Relaxed structures: Cd2ZnWO6

In Cd2ZnWO6, one Zn atom in 4 was replaced by In, Sb or Hg. All runs used one cell of 40 atoms, in which the atoms and the lattice relaxed.

Cd2ZnWO6 (P21/c), relaxed in r2SCAN:
{"group": "P2_1/c", "cell": {"a": 5.363, "b": 5.501, "c": 9.436, "beta": 124.56}, "sites": [["Cd", "4e", 0.2613, 0.5467, 0.25], ["O", "4e", 0.1593, 0.541, 0.7629], ["O", "4e", 0.2581, 0.1894, 0.5498], ["O", "4e", 0.3774, 0.7103, 0.5594], ["W", "2d", 0.5, 0, 0.5], ["Zn", "2a", 0, 0, 0]]}

Cd2ZnWO6 (P21/c), relaxed in r2SCAN+D3(BJ)-ATM:
{"group": "P2_1/c", "cell": {"a": 5.352, "b": 5.491, "c": 9.412, "beta": 124.59}, "sites": [["Cd", "4e", 0.2614, 0.5472, 0.25], ["O", "4e", 0.1588, 0.5406, 0.7624], ["O", "4e", 0.2577, 0.1893, 0.55], ["O", "4e", 0.3771, 0.7098, 0.5592], ["W", "2d", 0.5, 0, 0.5], ["Zn", "2a", 0, 0, 0]]}

In substituting for Zn in Cd2ZnWO6 (P21/c), 1 in 4, relaxed in r2SCAN:
40
Lattice="-5.4133 5.5239 0.0193 -5.399 -5.51 -0.0136 0.0017 0.0233 7.8192" pbc="T T T"
W -2.7 -2.755 -0.007
Zn -5.406 0.007 0.003
Zn 0 0 0
W -2.707 2.762 0.01
O -4.272 -3.814 0.353
O -3.716 -1.17 0.422
O -4.266 1.706 0.416
O -9.084 -1.163 0.469
O -7.494 -2.991 1.843
Cd -5.288 -2.478 1.916
Cd -2.752 0.202 1.902
Cd -8.16 0.298 1.932
O -7.594 2.564 1.877
Cd -5.401 3.039 1.902
O -5.977 -0.231 2.076
O -0.563 -0.212 2.059
O -4.463 1.64 3.413
O -4.451 -3.889 3.454
O -9.206 -0.974 3.483
O -3.823 -1.006 3.511
Zn -2.699 -2.743 3.903
W -5.405 0.019 3.913
W 0.001 0.012 3.91
In -2.706 2.774 3.919
O -6.987 1.044 4.314
O -1.604 1.011 4.342
O -6.348 -1.603 4.412
O -6.36 3.926 4.371
O -4.834 0.268 5.749
O -10.248 0.249 5.766
Cd -5.41 -3.001 5.923
O -3.216 -2.527 5.948
Cd -2.651 -0.261 5.893
Cd -8.058 -0.165 5.923
Cd -5.523 2.515 5.909
O -3.317 3.028 5.982
O -6.545 -1.669 7.409
O -7.094 1.207 7.403
O -1.727 1.2 7.356
O -6.539 3.851 7.472

In substituting for Zn in Cd2ZnWO6 (P21/c), 1 in 4, relaxed in PBEsol:
40
Lattice="-5.4026 5.5057 0.0163 -5.3846 -5.4882 -0.0192 0.008 0.025 7.8165" pbc="T T T"
W -2.692 -2.744 -0.01
Zn -5.394 0.009 -0.001
Zn 0 0 0
W -2.701 2.753 0.008
O -4.27 -3.795 0.35
O -3.703 -1.155 0.426
O -4.263 1.704 0.416
O -9.059 -1.147 0.471
O -7.466 -2.987 1.832
Cd -5.273 -2.467 1.912
Cd -2.744 0.204 1.9
Cd -8.131 0.299 1.92
O -7.572 2.549 1.872
Cd -5.39 3.033 1.898
O -5.964 -0.241 2.069
O -0.566 -0.215 2.058
O -4.443 -3.859 3.444
O -4.46 1.646 3.396
O -9.174 -0.955 3.466
O -3.8 -0.994 3.507
Zn -2.688 -2.732 3.899
W -5.39 0.021 3.907
W 0.004 0.013 3.908
In -2.697 2.765 3.916
O -6.979 1.036 4.307
O -1.605 0.998 4.347
O -6.319 -1.604 4.418
O -6.336 3.901 4.369
O -4.815 0.283 5.745
O -10.213 0.257 5.756
Cd -5.39 -2.99 5.916
O -3.207 -2.506 5.942
Cd -2.648 -0.256 5.894
Cd -8.035 -0.161 5.913
Cd -5.507 2.51 5.901
O -3.314 3.029 5.981
O -1.72 1.189 7.342
O -6.516 -1.661 7.397
O -7.077 1.197 7.388
O -6.509 3.837 7.464

In substituting for Zn in Cd2ZnWO6 (P21/c), 1 in 4, relaxed in r2SCAN+D3(BJ)-ATM:
40
Lattice="-5.4019 5.5136 0.0197 -5.3877 -5.4999 -0.0132 0.0011 0.0233 7.7975" pbc="T T T"
W -2.694 -2.75 -0.007
Zn -5.395 0.007 0.003
Zn 0 0 0
W -2.701 2.757 0.01
O -4.266 -3.807 0.353
O -3.709 -1.166 0.418
O -4.259 1.702 0.417
O -9.066 -1.159 0.469
O -7.476 -2.986 1.84
Cd -5.275 -2.471 1.911
Cd -2.748 0.205 1.896
Cd -8.143 0.301 1.927
O -7.579 2.562 1.876
Cd -5.389 3.036 1.897
O -0.562 -0.209 2.05
O -5.965 -0.23 2.067
O -4.441 -3.879 3.447
O -4.455 1.639 3.404
O -9.185 -0.971 3.473
O -3.812 -1.004 3.501
Zn -2.693 -2.738 3.892
W -5.394 0.019 3.902
W 0.001 0.012 3.899
In -2.7 2.768 3.909
O -6.976 1.041 4.303
O -1.604 1.008 4.331
O -6.334 -1.602 4.4
O -6.347 3.916 4.357
O -4.824 0.267 5.737
O -10.226 0.246 5.754
Cd -5.399 -2.999 5.907
O -3.21 -2.525 5.928
Cd -2.645 -0.263 5.877
Cd -8.041 -0.167 5.908
Cd -5.513 2.508 5.893
O -3.313 3.023 5.964
O -1.723 1.196 7.335
O -6.53 -1.665 7.387
O -7.079 1.203 7.386
O -6.523 3.844 7.451

In substituting for Zn in Cd2ZnWO6 (P21/c), 1 in 4, relaxed in HSE06:
40
Lattice="-5.414 5.5181 0.0194 -5.4012 -5.5057 -0.0214 0.0074 0.0288 7.8379" pbc="T T T"
W -2.701 -2.753 -0.011
Zn -5.408 0.006 -0.001
Zn 0 0 0
W -2.707 2.759 0.01
O -4.264 -3.807 0.346
O -3.71 -1.178 0.431
O -4.261 1.71 0.411
O -9.079 -1.17 0.464
O -7.503 -2.99 1.83
Cd -5.297 -2.484 1.912
Cd -2.749 0.195 1.909
Cd -8.157 0.283 1.93
O -7.591 2.548 1.861
Cd -5.402 3.023 1.907
O -5.977 -0.233 2.092
O -0.564 -0.222 2.08
O -4.458 -3.892 3.445
O -4.462 1.638 3.421
O -9.213 -0.972 3.486
O -3.83 -0.998 3.516
Zn -2.697 -2.738 3.908
W -5.404 0.021 3.918
W 0.004 0.014 3.919
In -2.703 2.773 3.929
O -6.978 1.039 4.32
O -1.595 1.014 4.35
O -6.346 -1.596 4.415
O -6.35 3.933 4.39
O -4.831 0.275 5.744
O -10.244 0.264 5.755
Cd -5.406 -2.982 5.929
Cd -8.059 -0.154 5.927
Cd -2.651 -0.242 5.906
Cd -5.511 2.526 5.924
O -3.217 -2.507 5.975
O -3.305 3.031 6.005
O -6.547 -1.669 7.425
O -7.098 1.22 7.405
O -1.729 1.211 7.371
O -6.544 3.849 7.49

Sb substituting for Zn in Cd2ZnWO6 (P21/c), 1 in 4, relaxed in r2SCAN:
40
Lattice="-5.4501 5.5534 0.0306 -5.4106 -5.5151 -0.0356 0.0095 0.0468 7.8692" pbc="T T T"
W -2.705 -2.758 -0.018
Zn -5.43 0.019 -0.002
Zn 0 0 0
W -2.725 2.777 0.015
O -4.284 -3.821 0.321
O -3.734 -1.175 0.398
O -4.266 1.695 0.435
O -9.127 -1.163 0.508
O -7.467 -3.031 1.794
Cd -5.276 -2.477 1.911
Cd -2.765 0.192 1.886
Cd -8.165 0.325 1.918
O -7.656 2.594 1.885
Cd -5.448 3.097 1.877
O -6.006 -0.277 2.095
O -0.576 -0.182 2.079
O -9.248 -0.897 3.45
O -4.561 1.675 3.37
O -4.483 -3.852 3.486
O -3.815 -0.951 3.537
Zn -2.701 -2.734 3.917
W -5.426 0.043 3.932
W 0.005 0.023 3.935
Sb -2.72 2.8 3.95
O -7.036 1.036 4.328
O -1.603 0.982 4.415
O -6.368 3.937 4.379
O -6.29 -1.59 4.494
O -10.275 0.267 5.785
O -4.845 0.363 5.769
Cd -2.686 -0.24 5.947
Cd -5.403 -3.011 5.987
O -3.196 -2.509 5.979
Cd -8.086 -0.107 5.978
Cd -5.575 2.563 5.953
O -3.384 3.116 6.07
O -6.585 -1.61 7.429
O -1.724 1.248 7.357
O -7.117 1.26 7.466
O -6.568 3.906 7.543

Sb substituting for Zn in Cd2ZnWO6 (P21/c), 1 in 4, relaxed in PBEsol:
40
Lattice="-5.4395 5.5351 0.0277 -5.3945 -5.4915 -0.0404 0.015 0.048 7.8635" pbc="T T T"
W -2.697 -2.746 -0.02
Zn -5.417 0.022 -0.006
Zn 0 0 0
W -2.72 2.768 0.014
O -4.28 -3.801 0.318
O -3.72 -1.159 0.404
O -4.262 1.691 0.435
O -9.102 -1.146 0.508
O -7.441 -3.02 1.787
Cd -5.26 -2.466 1.907
Cd -2.757 0.194 1.886
Cd -8.133 0.325 1.902
O -7.632 2.579 1.881
Cd -5.436 3.091 1.873
O -5.99 -0.283 2.087
O -0.579 -0.182 2.077
O -9.214 -0.877 3.431
O -4.554 1.68 3.355
O -4.475 -3.821 3.479
O -3.795 -0.94 3.532
Zn -2.69 -2.722 3.912
W -5.41 0.046 3.925
W 0.008 0.024 3.932
Sb -2.712 2.792 3.946
O -7.024 1.032 4.319
O -1.605 0.969 4.42
O -6.344 3.912 4.372
O -6.265 -1.588 4.496
O -10.24 0.274 5.774
O -4.829 0.374 5.764
Cd -2.686 -0.233 5.949
Cd -5.559 2.558 5.944
Cd -5.383 -2.999 5.978
O -3.187 -2.487 5.97
Cd -8.062 -0.103 5.965
O -3.378 3.112 6.064
O -1.717 1.238 7.343
O -6.557 -1.599 7.416
O -7.099 1.251 7.447
O -6.539 3.892 7.532

Sb substituting for Zn in Cd2ZnWO6 (P21/c), 1 in 4, relaxed in r2SCAN+D3(BJ)-ATM:
40
Lattice="-5.4375 5.5417 0.03 -5.3992 -5.5047 -0.0341 0.0089 0.0454 7.8454" pbc="T T T"
W -2.7 -2.752 -0.017
Zn -5.418 0.019 -0.002
Zn 0 0 0
W -2.719 2.771 0.015
O -4.278 -3.813 0.322
O -3.727 -1.17 0.395
O -4.258 1.691 0.437
O -9.107 -1.158 0.506
O -7.448 -3.024 1.792
Cd -5.262 -2.47 1.908
Cd -2.76 0.194 1.88
Cd -8.147 0.327 1.913
O -7.639 2.592 1.884
Cd -5.436 3.093 1.872
O -5.992 -0.276 2.085
O -0.575 -0.179 2.069
O -9.226 -0.898 3.438
O -4.552 1.674 3.362
O -4.472 -3.843 3.478
O -3.803 -0.949 3.526
Zn -2.695 -2.73 3.906
W -5.414 0.041 3.921
W 0.004 0.023 3.923
Sb -2.714 2.794 3.938
O -7.024 1.032 4.315
O -1.602 0.98 4.404
O -6.356 3.926 4.363
O -6.275 -1.591 4.479
O -10.253 0.261 5.772
O -4.836 0.359 5.756
Cd -2.681 -0.245 5.928
Cd -5.566 2.553 5.934
Cd -5.392 -3.01 5.97
O -3.189 -2.509 5.957
Cd -8.068 -0.112 5.961
O -3.38 3.106 6.049
O -1.721 1.24 7.335
O -6.569 -1.609 7.404
O -7.101 1.252 7.447
O -6.55 3.896 7.519

Sb substituting for Zn in Cd2ZnWO6 (P21/c), 1 in 4, relaxed in HSE06:
40
Lattice="-5.4597 5.554 0.0402 -5.4082 -5.5041 -0.0545 0.0162 0.0668 7.8962" pbc="T T T"
W -2.704 -2.752 -0.027
Zn -5.434 0.025 -0.007
Zn 0 0 0
W -2.73 2.777 0.02
O -4.277 -3.806 0.303
O -3.722 -1.177 0.408
O -4.27 1.705 0.413
O -9.124 -1.163 0.51
O -7.488 -3.039 1.773
Cd -5.293 -2.476 1.898
Cd -2.758 0.185 1.898
Cd -8.161 0.318 1.918
O -7.658 2.586 1.871
Cd -5.452 3.093 1.883
O -6.01 -0.278 2.116
O -0.571 -0.191 2.102
O -4.568 1.68 3.372
O -4.488 -3.84 3.469
O -9.258 -0.87 3.467
O -3.822 -0.929 3.546
Zn -2.696 -2.719 3.921
W 0.008 0.033 3.948
W -5.426 0.058 3.941
Sb -2.722 2.81 3.968
O -7.029 1.046 4.336
O -1.594 0.986 4.415
O -6.364 3.957 4.413
O -6.283 -1.563 4.51
O -10.28 0.308 5.78
O -4.842 0.395 5.766
Cd -5.4 -2.976 5.999
O -3.194 -2.469 6.011
Cd -2.691 -0.201 5.964
Cd -8.094 -0.068 5.984
Cd -5.559 2.593 5.984
O -3.364 3.155 6.109
O -1.728 1.28 7.372
O -6.581 -1.588 7.469
O -7.13 1.293 7.474
O -6.575 3.923 7.579

Hg substituting for Zn in Cd2ZnWO6 (P21/c), 1 in 4, relaxed in r2SCAN:
40
Lattice="-5.4171 5.559 0.0314 -5.3854 -5.5281 -0.0426 0.014 0.0531 7.8944" pbc="T T T"
W -2.693 -2.764 -0.021
Zn -5.401 0.015 -0.006
Zn 0 0 0
W -2.709 2.779 0.016
O -4.261 -3.821 0.32
O -3.696 -1.176 0.427
O -4.24 1.685 0.411
O -9.093 -1.184 0.566
O -7.411 -3.098 1.722
Cd -5.276 -2.494 1.932
Cd -2.764 0.228 1.941
Cd -8.117 0.306 1.931
O -7.596 2.574 1.867
Cd -5.382 3.115 1.909
O -5.982 -0.323 2.108
O -0.564 -0.192 2.085
O -4.57 1.62 3.311
O -4.467 -3.846 3.489
O -9.202 -0.852 3.498
O -3.785 -0.966 3.564
Zn -2.686 -2.737 3.926
W -5.394 0.042 3.942
W 0.007 0.027 3.947
Hg -2.702 2.806 3.963
O -7.004 1.05 4.319
O -1.587 0.936 4.385
O -6.321 3.93 4.394
O -6.219 -1.536 4.572
O -10.225 0.276 5.798
O -4.807 0.407 5.776
Cd -8.025 -0.144 5.942
Cd -5.407 -3.031 5.975
O -3.192 -2.49 6.017
Cd -2.671 -0.222 5.953
Cd -5.513 2.578 5.952
O -3.377 3.182 6.161
O -1.695 1.268 7.318
O -6.548 -1.601 7.472
O -7.092 1.26 7.457
O -6.527 3.905 7.563

Hg substituting for Zn in Cd2ZnWO6 (P21/c), 1 in 4, relaxed in PBEsol:
40
Lattice="-5.4028 5.535 0.0264 -5.3687 -5.5016 -0.051 0.0237 0.0552 7.8933" pbc="T T T"
W -2.684 -2.751 -0.025
Zn -5.386 0.017 -0.012
Zn 0 0 0
W -2.701 2.768 0.013
O -4.259 -3.8 0.315
O -3.679 -1.159 0.433
O -4.238 1.681 0.401
O -9.064 -1.166 0.561
O -7.387 -3.095 1.715
Cd -5.263 -2.485 1.924
Cd -2.752 0.226 1.938
Cd -8.084 0.304 1.916
O -7.566 2.553 1.859
Cd -5.365 3.106 1.9
O -5.962 -0.331 2.098
O -0.566 -0.199 2.085
O -4.56 1.627 3.295
O -4.45 -3.819 3.47
O -9.162 -0.846 3.48
O -3.759 -0.955 3.559
Zn -2.672 -2.723 3.921
W -5.374 0.044 3.934
W 0.012 0.028 3.947
Hg -2.69 2.795 3.96
O -6.989 1.043 4.309
O -1.586 0.935 4.389
O -6.298 3.907 4.398
O -6.188 -1.539 4.574
O -10.182 0.287 5.784
O -4.786 0.42 5.771
Cd -7.996 -0.137 5.931
Cd -5.485 2.573 5.945
Cd -5.382 -3.017 5.969
O -3.181 -2.464 6.01
Cd -2.664 -0.215 5.953
O -3.36 3.183 6.154
O -1.684 1.254 7.308
O -7.069 1.247 7.435
O -6.509 -1.593 7.468
O -6.489 3.889 7.554

Hg substituting for Zn in Cd2ZnWO6 (P21/c), 1 in 4, relaxed in r2SCAN+D3(BJ)-ATM:
40
Lattice="-5.4075 5.5518 0.0311 -5.3745 -5.5196 -0.0409 0.013 0.0518 7.8633" pbc="T T T"
W -2.687 -2.76 -0.02
Zn -5.391 0.016 -0.005
Zn 0 0 0
W -2.704 2.776 0.016
O -4.256 -3.814 0.321
O -3.688 -1.171 0.422
O -4.235 1.685 0.414
O -9.074 -1.178 0.563
O -7.393 -3.091 1.721
Cd -5.262 -2.486 1.927
Cd -2.758 0.231 1.932
Cd -8.101 0.311 1.923
O -7.583 2.575 1.866
Cd -5.372 3.114 1.902
O -5.969 -0.319 2.093
O -0.561 -0.188 2.071
O -4.563 1.621 3.303
O -4.459 -3.838 3.481
O -3.775 -0.963 3.549
O -9.182 -0.847 3.485
Zn -2.681 -2.734 3.911
W -5.385 0.042 3.927
W 0.006 0.026 3.932
Hg -2.697 2.802 3.947
O -6.994 1.047 4.304
O -1.587 0.931 4.368
O -6.31 3.922 4.372
O -6.206 -1.537 4.551
O -10.208 0.272 5.783
O -4.8 0.403 5.761
Cd -2.668 -0.227 5.93
Cd -8.011 -0.147 5.922
Cd -5.507 2.57 5.926
Cd -5.397 -3.03 5.951
O -3.186 -2.491 5.987
O -3.376 3.175 6.132
O -1.695 1.262 7.291
O -6.534 -1.601 7.439
O -7.081 1.255 7.432
O -6.513 3.898 7.532

Hg substituting for Zn in Cd2ZnWO6 (P21/c), 1 in 4, relaxed in HSE06:
40
Lattice="-5.4109 5.543 0.0313 -5.3849 -5.5175 -0.048 0.018 0.0564 7.941" pbc="T T T"
W -2.692 -2.759 -0.024
Zn -5.398 0.013 -0.008
Zn 0 0 0
W -2.705 2.771 0.016
O -4.252 -3.813 0.313
O -3.689 -1.183 0.441
O -4.23 1.681 0.397
O -9.088 -1.194 0.568
O -7.423 -3.1 1.713
Cd -5.285 -2.505 1.932
Cd -8.112 0.284 1.942
O -7.584 2.548 1.851
Cd -5.376 3.093 1.914
Cd -2.761 0.214 1.956
O -5.982 -0.336 2.141
O -0.568 -0.206 2.122
O -4.566 1.608 3.324
O -4.469 -3.85 3.485
O -9.204 -0.864 3.517
O -3.787 -0.961 3.586
Zn -2.683 -2.731 3.946
W -5.389 0.041 3.962
W 0.009 0.028 3.97
Hg -2.696 2.8 3.986
O -6.991 1.043 4.338
O -1.573 0.946 4.407
O -6.309 3.932 4.439
O -6.212 -1.526 4.601
O -10.209 0.287 5.802
O -4.796 0.418 5.783
Cd -5.402 -3.011 6.01
Cd -2.666 -0.202 5.982
Cd -8.016 -0.133 5.969
Cd -5.493 2.587 5.992
O -3.193 -2.466 6.073
O -3.355 3.182 6.211
O -1.689 1.276 7.356
O -6.548 -1.599 7.527
O -7.088 1.265 7.484
O -6.526 3.895 7.611
